Relaxed structures: Rh2PdSn

One point defect at a time was put into Rh2PdSn: Rh vacancy; Pd vacancy. The perfect cell has 32 atoms. Its lattice was held, and the atoms relaxed.

A neutral Rh vacancy in Rh2PdSn (I4/mmm), 32-atom cell, relaxed in r2SCAN (VASP):
{"group": "I-4m2", "cell": {"a": 8.22, "c": 14.653}, "sites": [["Pd", "8i", 0, 0.2372, 0.88], ["Pd", "8i", 0, 0.2503, 0.3743], ["Rh", "2b", 0, 0, 0.5], ["Rh", "2c", 0, 0.5, 0.25], ["Rh", "2d", 0, 0.5, 0.75], ["Rh", "4e", 0, 0, 0.2506], ["Rh", "4f", 0, 0.5, 0.501], ["Rh", "8g", 0.2444, 0.2444, 0.5], ["Rh", "8h", 0.2497, 0.2503, 0.25], ["Sn", "8i", 0, 0.2465, 0.1215], ["Sn", "8i", 0, 0.2544, 0.6273]]}

A neutral Rh vacancy in Rh2PdSn (I4/mmm), 32-atom cell, relaxed in PBEsol (VASP):
{"group": "I-4m2", "cell": {"a": 8.143, "c": 14.63}, "sites": [["Pd", "8i", 0, 0.2393, 0.8793], ["Pd", "8i", 0, 0.2508, 0.3742], ["Rh", "2b", 0, 0, 0.5], ["Rh", "2c", 0, 0.5, 0.25], ["Rh", "2d", 0, 0.5, 0.75], ["Rh", "4e", 0, 0, 0.2504], ["Rh", "4f", 0, 0.5, 0.5009], ["Rh", "8g", 0.244, 0.244, 0.5], ["Rh", "8h", 0.249, 0.251, 0.25], ["Sn", "8i", 0, 0.245, 0.1207], ["Sn", "8i", 0, 0.2539, 0.6273]]}

A neutral Pd vacancy in Rh2PdSn (I4/mmm), 32-atom cell, relaxed in r2SCAN (VASP):
{"group": "I4/mmm", "cell": {"a": 8.22, "c": 14.653}, "sites": [["Pd", "2b", 0, 0, 0.5], ["Pd", "4c", 0, 0.5, 0], ["Pd", "8f", 0.25, 0.25, 0.25], ["Rh", "16n", 0, 0.2496, 0.3766], ["Rh", "16n", 0, 0.2506, 0.125], ["Sn", "4d", 0, 0.5, 0.25], ["Sn", "4e", 0, 0, 0.249], ["Sn", "8h", 0.2436, 0.2436, 0]]}

A neutral Pd vacancy in Rh2PdSn (I4/mmm), 32-atom cell, relaxed in PBEsol (VASP):
{"group": "I4/mmm", "cell": {"a": 8.143, "c": 14.63}, "sites": [["Pd", "2b", 0, 0, 0.5], ["Pd", "4c", 0, 0.5, 0], ["Pd", "8f", 0.25, 0.25, 0.25], ["Rh", "16n", 0, 0.2495, 0.3768], ["Rh", "16n", 0, 0.251, 0.1253], ["Sn", "4d", 0, 0.5, 0.25], ["Sn", "4e", 0, 0, 0.2492], ["Sn", "8h", 0.2431, 0.2431, 0]]}
